Relaxed structures: LaRu4As12

In LaRu4As12, one Ru atom in 8 was replaced by Ir or Pt. All runs used one cell of 34 atoms, in which the atoms and the lattice relaxed.

Ir substituting for Ru in LaRu4As12 (Im-3), 1 in 8, relaxed in r2SCAN:
{"group": "R-3", "cell": {"a": 12.084, "c": 14.813}, "sites": [["As", "18f", 0.0168, 0.8334, 0.5833], ["As", "18f", 0.0173, 0.8326, 0.0847], ["As", "18f", 0.0502, 0.4502, 0.35], ["As", "18f", 0.0508, 0.4507, 0.8502], ["Ir", "3a", 0, 0, 0], ["La", "6c", 0, 0, 0.2534], ["Ru", "3b", 0, 0, 0.5], ["Ru", "9d", 0, 0.5, 0.5], ["Ru", "9e", 0, 0.5, 0]]}

Ir substituting for Ru in LaRu4As12 (Im-3), 1 in 8, relaxed in PBEsol:
{"group": "R-3", "cell": {"a": 12.012, "c": 14.722}, "sites": [["As", "18f", 0.0159, 0.8333, 0.5832], ["As", "18f", 0.0166, 0.8323, 0.0846], ["As", "18f", 0.0505, 0.4499, 0.3506], ["As", "18f", 0.0508, 0.4501, 0.8508], ["Ir", "3a", 0, 0, 0], ["La", "6c", 0, 0, 0.253], ["Ru", "3b", 0, 0, 0.5], ["Ru", "9d", 0, 0.5, 0.5], ["Ru", "9e", 0, 0.5, 0]]}

Pt substituting for Ru in LaRu4As12 (Im-3), 1 in 8, relaxed in r2SCAN:
{"group": "R-3", "cell": {"a": 12.098, "c": 14.845}, "sites": [["As", "18f", 0.0164, 0.8334, 0.5832], ["As", "18f", 0.0179, 0.8311, 0.0863], ["As", "18f", 0.0511, 0.4506, 0.3505], ["As", "18f", 0.0517, 0.4511, 0.851], ["La", "6c", 0, 0, 0.2574], ["Pt", "3a", 0, 0, 0], ["Ru", "3b", 0, 0, 0.5], ["Ru", "9d", 0, 0.5, 0.5], ["Ru", "9e", 0, 0.5, 0]]}

Pt substituting for Ru in LaRu4As12 (Im-3), 1 in 8, relaxed in PBEsol:
{"group": "R-3", "cell": {"a": 12.025, "c": 14.755}, "sites": [["As", "18f", 0.0156, 0.8334, 0.5832], ["As", "18f", 0.0173, 0.8309, 0.0861], ["As", "18f", 0.0514, 0.4504, 0.3511], ["As", "18f", 0.0515, 0.4504, 0.8516], ["La", "6c", 0, 0, 0.2567], ["Pt", "3a", 0, 0, 0], ["Ru", "3b", 0, 0, 0.5], ["Ru", "9d", 0, 0.5, 0.5], ["Ru", "9e", 0, 0.5, 0]]}
